Relaxed structures: CeLaAl2Si2

Films of CeLaAl2Si2 with (010) faces were cut to different thicknesses. Each has the bulk's composition, and bare surfaces. Indices refer to the conventional cell of the ordered crystal (Imm2). On the tetragonal axes of the simpler crystal in which La and Ce aren't told apart, (010) is of the type {100}. The in-plane lattice was held at the bulk's, and all atoms relaxed.

The (010) surface of CeLaAl2Si2 (Imm2), 4.3 Å film, spin-polarized, relaxed in PBE (GPAW):
12
Lattice="14.6526 0 0 0 4.2723 0 0 0 15.1369" pbc="T T F"
Al 2.217 2.136 6.349
La 8.954 2.136 6.293
Ce 4.533 0 6.465
Si 11.05 0 6.709
Al 13.478 0 7.051
Si 7.302 0 7.569
Si 14.628 2.136 7.568
Al 6.152 2.136 8.086
Si 3.723 2.136 8.428
Ce 11.859 2.136 8.672
La 1.628 0 8.844
Al 9.543 0 8.788

The (010) surface of CeLaAl2Si2 (Imm2), 8.5 Å film, spin-polarized, relaxed in PBE (GPAW):
24
Lattice="14.6526 0 0 0 4.2723 0 0 0 19.4107" pbc="T T F"
Al 2.475 2.136 6.209
Si 10.885 0 6.541
Al 13.367 0 6.549
La 8.662 2.136 6.552
Ce 4.838 0 6.66
Si 14.63 2.136 6.69
Si 7.311 0 8.528
Si 3.644 2.136 8.528
La 1.223 0 8.588
Ce 12.171 2.136 8.617
Al 9.784 0 8.699
Al 6.077 2.136 8.732
Al 13.403 0 10.679
Al 2.458 2.136 10.711
Ce 4.845 0 10.794
La 8.55 2.136 10.822
Si 10.97 0 10.883
Si 14.637 2.136 10.883
Si 7.304 0 12.72
Ce 12.164 2.136 12.751
La 1.335 0 12.859
Si 3.559 2.136 12.87
Al 6.041 2.136 12.862
Al 9.801 0 13.202
